Relaxed structures: CrTiHfN3

In CrTiHfN3, every Ti atom was replaced by Zr, Nb or W. Each began in the structure of CrTiHfN3, and the atoms and the lattice relaxed within its symmetry.

CrTiHfN3 (P3m1), spin-polarized, relaxed in PBEsol (Quantum ESPRESSO):
{"group": "P3m1", "cell": {"a": 3.064, "c": 7.173}, "sites": [["Cr", "1c", "2/3", "1/3", 0.6774], ["Hf", "1b", "1/3", "2/3", 0.339], ["N", "1a", 0, 0, 0.5194], ["N", "1b", "1/3", "2/3", 0.8223], ["N", "1c", "2/3", "1/3", 0.1559], ["Ti", "1a", 0, 0, 0.986]]}

CrZrHfN3 (P3m1), spin-polarized, relaxed in PBEsol (Quantum ESPRESSO):
{"group": "P3m1", "cell": {"a": 3.147, "c": 7.347}, "sites": [["Cr", "1c", "2/3", "1/3", 0.6699], ["Hf", "1b", "1/3", "2/3", 0.3485], ["N", "1a", 0, 0, 0.5177], ["N", "1b", "1/3", "2/3", 0.8055], ["N", "1c", "2/3", "1/3", 0.173], ["Zr", "1a", 0, 0, 0.9854]]}

CrNbHfN3 (P3m1), spin-polarized, not the ground state, relaxed in PBEsol (Quantum ESPRESSO):
{"group": "P3m1", "cell": {"a": 3.097, "c": 7.317}, "sites": [["Cr", "1c", "2/3", "1/3", 0.6737], ["Hf", "1b", "1/3", "2/3", 0.341], ["N", "1a", 0, 0, 0.5167], ["N", "1b", "1/3", "2/3", 0.8103], ["N", "1c", "2/3", "1/3", 0.1665], ["Nb", "1a", 0, 0, 0.9918]]}

CrZrHfN3 (P3m1), held on the lattice of CrTiHfN3, spin-polarized, relaxed in PBEsol (Quantum ESPRESSO):
{"group": "P3m1", "cell": {"a": 3.063, "c": 7.175}, "sites": [["Cr", "1b", "1/3", "2/3", 0.3311], ["Hf", "1c", "2/3", "1/3", 0.6503], ["N", "1a", 0, 0, 0.4789], ["N", "1b", "1/3", "2/3", 0.8277], ["N", "1c", "2/3", "1/3", 0.1961], ["Zr", "1a", 0, 0, 0.0158]]}
